Relaxed structures: Ba4PBiO

In Ba4PBiO, every O atom was replaced by S or Se. Each began in the structure of Ba4PBiO, and the atoms and the lattice relaxed within its symmetry.

Ba4PBiO (I4mm), relaxed in PBEsol (VASP):
{"group": "I4mm", "cell": {"a": 5.102, "c": 18.144}, "sites": [["Ba", "2a", 0, 0, 0.6378], ["Ba", "2a", 0, 0, 0.9998], ["Ba", "4b", 0, 0.5, 0.3396], ["Bi", "2a", 0, 0, 0.194], ["O", "2a", 0, 0, 0.8622], ["P", "2a", 0, 0, 0.4625]]}

Ba4PBiS (I4mm), unstable to distortion according to a learned potential, relaxed in PBEsol (VASP):
{"group": "I4mm", "cell": {"a": 5.646, "c": 17.476}, "sites": [["Ba", "2a", 0, 0, 0.0124], ["Ba", "2a", 0, 0, 0.6453], ["Ba", "4b", 0, 0.5, 0.3463], ["Bi", "2a", 0, 0, 0.2021], ["P", "2a", 0, 0, 0.4618], ["S", "2a", 0, 0, 0.8212]]}

Ba4PBiS (I4mm), unstable to distortion according to a learned potential, relaxed in r2SCAN (VASP):
{"group": "I4mm", "cell": {"a": 5.747, "c": 17.717}, "sites": [["Ba", "2a", 0, 0, 0.0122], ["Ba", "2a", 0, 0, 0.6454], ["Ba", "4b", 0, 0.5, 0.3442], ["Bi", "2a", 0, 0, 0.2012], ["P", "2a", 0, 0, 0.4628], ["S", "2a", 0, 0, 0.8254]]}

Ba4PBiSe (I4mm), unstable to distortion according to a learned potential, relaxed in PBEsol (VASP):
{"group": "I4mm", "cell": {"a": 5.775, "c": 17.575}, "sites": [["Ba", "2a", 0, 0, 0.0157], ["Ba", "2a", 0, 0, 0.6403], ["Ba", "4b", 0, 0.5, 0.3493], ["Bi", "2a", 0, 0, 0.2034], ["P", "2a", 0, 0, 0.4597], ["Se", "2a", 0, 0, 0.8177]]}

Ba4PBiSe (I4mm), unstable to distortion according to a learned potential, relaxed in r2SCAN (VASP):
{"group": "I4mm", "cell": {"a": 5.887, "c": 17.796}, "sites": [["Ba", "2a", 0, 0, 0.0155], ["Ba", "2a", 0, 0, 0.6409], ["Ba", "4b", 0, 0.5, 0.3464], ["Bi", "2a", 0, 0, 0.2027], ["P", "2a", 0, 0, 0.4611], ["Se", "2a", 0, 0, 0.8224]]}
